Relaxed structures: CsC

Films of CsC with (010) faces were cut to different thicknesses. Each has the bulk's composition, and bare surfaces. The in-plane lattice was held at the bulk's, and all atoms relaxed.

CsC (Pnma), relaxed in r2SCAN:
{"group": "Pnma", "cell": {"a": 9.615, "b": 5.029, "c": 10.43}, "sites": [["C", "4c", 0.175, 0.75, 0.6537], ["C", "4c", 0.2131, 0.25, 0.0905], ["Cs", "4c", 0.0121, 0.25, 0.8314], ["Cs", "4c", 0.1585, 0.25, 0.4292]]}

CsC (Pnma), relaxed in PBEsol:
{"group": "Pnma", "cell": {"a": 9.36, "b": 4.916, "c": 10.388}, "sites": [["C", "4c", 0.1742, 0.75, 0.6597], ["C", "4c", 0.2173, 0.25, 0.0867], ["Cs", "4c", 0.0102, 0.25, 0.8333], ["Cs", "4c", 0.1574, 0.25, 0.4285]]}

The (010) surface of CsC (Pnma), 7.4 Å film, relaxed in r2SCAN:
24
Lattice="10.4242 0 0 0 9.622 0 0 0 17.9152" pbc="T T F"
Cs 9.181 3.355 5.878
Cs 6.455 8.166 5.878
C 6.355 1.685 6.421
C 9.281 6.496 6.421
C 6.251 2.905 6.719
C 9.385 7.716 6.719
Cs 3.691 4.57 6.819
Cs 1.521 9.381 6.819
Cs 8.37 0.432 8.958
Cs 4.564 1.116 8.958
C 0.711 2.229 8.958
C 1.814 2.842 8.958
Cs 7.266 5.243 8.958
Cs 0.648 5.927 8.958
C 4.501 7.04 8.958
C 3.398 7.653 8.958
Cs 3.691 4.57 11.096
Cs 1.521 9.381 11.096
C 6.251 2.905 11.196
C 9.385 7.716 11.196
C 6.355 1.685 11.495
C 9.281 6.496 11.495
Cs 9.181 3.355 12.037
Cs 6.455 8.166 12.037

The (010) surface of CsC (Pnma), 7.4 Å film, relaxed in PBEsol:
24
Lattice="10.388 0 0 0 9.361 0 0 0 17.9152" pbc="T T F"
Cs 9.085 3.27 5.881
Cs 6.497 7.951 5.881
C 6.425 1.625 6.54
C 9.157 6.305 6.54
C 6.176 2.857 6.696
C 9.406 7.537 6.696
Cs 3.644 4.473 6.856
Cs 1.55 9.154 6.856
Cs 8.417 0.379 8.958
Cs 4.592 1.057 8.958
C 0.748 2.158 8.958
C 1.871 2.747 8.958
Cs 7.165 5.059 8.958
Cs 0.602 5.738 8.958
C 4.446 6.838 8.958
C 3.323 7.428 8.958
Cs 3.644 4.473 11.059
Cs 1.55 9.154 11.059
C 6.176 2.857 11.22
C 9.406 7.537 11.22
C 6.425 1.625 11.376
C 9.157 6.305 11.376
Cs 9.085 3.27 12.034
Cs 6.497 7.951 12.034

The (010) surface of CsC (Pnma), 7.4 Å film, relaxed in HSE06:
24
Lattice="10.5073 0 0 0 9.6189 0 0 0 17.9152" pbc="T T F"
Cs 9.119 3.465 5.665
Cs 6.642 8.274 5.665
C 6.472 1.694 6.413
C 9.289 6.503 6.413
C 6.301 2.907 6.695
C 9.46 7.717 6.695
Cs 3.707 4.528 6.814
Cs 1.547 9.338 6.814
Cs 8.539 0.475 8.958
Cs 4.667 1.05 8.958
C 0.871 2.119 8.958
C 1.925 2.809 8.958
Cs 7.222 5.284 8.958
Cs 0.586 5.86 8.958
C 4.382 6.928 8.958
C 3.329 7.618 8.958
Cs 3.707 4.528 11.101
Cs 1.547 9.338 11.101
C 6.301 2.907 11.22
C 9.46 7.717 11.22
C 6.472 1.694 11.503
C 9.289 6.503 11.503
Cs 9.119 3.465 12.25
Cs 6.642 8.274 12.25

The (010) surface of CsC (Pnma), 9.8 Å film, relaxed in r2SCAN:
32
Lattice="10.4242 0 0 0 9.622 0 0 0 20.3729" pbc="T T F"
Cs 9.098 3.748 5.689
Cs 6.538 8.559 5.689
C 5.963 3.032 6.615
Cs 3.347 4.805 6.608
C 9.673 7.843 6.615
Cs 1.865 9.616 6.608
C 6.641 1.972 6.678
C 8.996 6.783 6.678
C 0.801 2.72 8.076
C 4.411 7.531 8.076
Cs 8.725 0.578 8.676
Cs 6.911 5.389 8.676
C 1.712 3.078 8.873
C 3.5 7.889 8.873
Cs 4.563 1.456 9.099
Cs 0.649 6.267 9.099
Cs 9.775 3.354 11.274
Cs 5.861 8.165 11.274
C 6.924 1.733 11.5
C 8.712 6.544 11.5
Cs 3.513 4.233 11.696
Cs 1.699 9.044 11.696
C 6.013 2.091 12.297
C 9.623 6.902 12.297
C 1.429 2.839 13.694
C 3.783 7.65 13.694
Cs 8.559 0.006 13.765
C 0.751 1.779 13.758
Cs 7.078 4.817 13.765
C 4.461 6.59 13.758
Cs 3.886 1.063 14.684
Cs 1.326 5.874 14.684

The (010) surface of CsC (Pnma), 9.8 Å film, relaxed in PBEsol:
32
Lattice="10.388 0 0 0 9.361 0 0 0 20.3729" pbc="T T F"
Cs 9.068 3.62 5.75
Cs 6.514 8.3 5.75
C 6.641 1.902 6.702
C 5.96 2.968 6.737
Cs 3.382 4.679 6.703
C 8.941 6.582 6.702
C 9.622 7.649 6.737
Cs 1.812 9.36 6.703
C 0.768 2.658 8.119
C 4.426 7.339 8.119
Cs 8.67 0.607 8.696
Cs 6.912 5.287 8.696
C 1.724 2.995 8.881
C 3.47 7.676 8.881
Cs 4.555 1.418 9.105
Cs 0.639 6.099 9.105
Cs 9.749 3.262 11.268
Cs 5.833 7.943 11.268
C 6.918 1.685 11.492
C 8.664 6.366 11.492
Cs 3.476 4.074 11.677
Cs 1.718 8.755 11.677
C 5.962 2.022 12.254
C 9.62 6.703 12.254
C 0.766 1.712 13.636
C 4.428 6.393 13.636
Cs 8.576 0.001 13.67
C 1.447 2.779 13.671
Cs 7.006 4.682 13.67
C 3.747 7.459 13.671
Cs 3.874 1.061 14.622
Cs 1.32 5.741 14.622
